Orthorhombic ScHfZr2Ti4 from first principles

ScHfZr2Ti4 was built from ScHfZr6 (Amm2) by replacing 66.7% of the Zr by Ti in an ordered pattern.

r2SCAN: meta-GGA DFT (VASP), gave the structure
PBEsol: plane-wave DFT (VASP), relaxed for itself
MACE-MPA-0: machine-learned potential, relaxed for itself
TM: meta-GGA DFT (VASP), at the r2SCAN geometry

Computing times, on virtual CPUs of a shared Intel Xeon server
Method | k-points | One run
r2SCAN (VASP) | 8×7×7 | not given
r2SCAN (GPAW) | 8×7×7 | 6.3 min on 8 CPUs
PBEsol (VASP) | 8×7×7 | not given
TM (VASP) | 8×7×7 | not given
MACE-MPA-0 | n/a | under 1 s on 1 CPU
One run is the wall time to compute the 8-atom cell from scratch, at fixed geometry with those k-points, plus any analysis of its bands, orbitals and charges, which differs between methods.

TM is Tao and Mo's meta-GGA, which comes from an expansion of the density matrix. The density of states is a broadened average over interpolated bands, and can be 20% or more from the value at the Fermi level itself.

The crystal is orthorhombic (Amm2). Its primitive cell in extended XYZ format, in Å:
8
Lattice="4.8364 0 0 0 3.1233 5.3662 0 -3.1233 5.3662" pbc="T T T"
Sc 0 0 0.046
Zr 2.418 0 8.853
Zr 2.418 0 3.525
Ti 0 1.577 8.008
Ti 0 -1.577 8.008
Ti 2.418 -1.545 6.302
Ti 2.418 1.545 6.302
Hf 0 0 5.434

Property | Method and value
Formation energy (eV/atom) | r2SCAN gives 0.036, PBEsol gives 0.035, MACE-MPA-0 gives 0.048
Volume per atom (Å³) | r2SCAN gives 20.26, PBEsol gives 19.47, MACE-MPA-0 gives 20.03
Bulk modulus (GPa) | MACE-MPA-0 gives 106
Density of states within 0.4 eV of E_F (states/eV per atom) | r2SCAN gives 1.02, PBEsol gives 1.17, TM gives 1.13

It has no band gap in r2SCAN, and the states at the Fermi level are mainly Ti d.

At 0 K, MACE-MPA-0 finds no imaginary vibration in a supercell of 64 atoms. In r2SCAN it is unstable against its elements.